Computed properties of ZnIrP2 (R3m)

This crystal was derived from ZnRuP2 (R3m; itself made from InP by substitution) by replacing Ru by Ir.

Method
We optimised the atoms and lattice with plane-wave PBEsol in VASP, keeping the symmetry. For comparison we relaxed it with the machine-learned potential PET-OMat-S.

Computing times, on virtual CPUs of a shared server
Method | k-points | One run
PBEsol (VASP) | 12×12×12 | 2.1 min on 1 CPU
PET-OMat-S | n/a | under 1 s on 1 CPU
One run is the wall time to compute the 4-atom cell from scratch, at fixed geometry with those k-points, plus any analysis of its bands, orbitals and charges, which differs between methods.

The density of states is a broadened average over interpolated bands, and can be 20% or more from the value at the Fermi level itself. The formation energy's elemental references include orthorhombic P. The Fermi velocity is from interpolated bands, which at times puts it 10 to 20% too low.

Properties
Property | PBEsol | PET-OMat-S
Formation energy (eV/atom) | −0.101 | −0.150
Volume per atom (Å³) | 18.58 | 19.26
Density of states at E_F (states/eV per atom) | 0.40 | n/a
Mean Fermi velocity (10⁵ m/s) | 6.1 | n/a

It has no band gap in PBEsol, and the states at the Fermi level are mainly Ir d and P p.

Stability
At 0 K, PET-OMat-S finds almost no stiffness against one strain.

Structure
Trigonal, R3m (No. 160, hexagonal axes), with a = 3.759 Å, c = 18.216 Å
P 3a (0, 0, 0.1221), 3a (0, 0, 0.6313)
Zn 3a (0, 0, 0.4987)
Ir 3a (0, 0, 0.9979)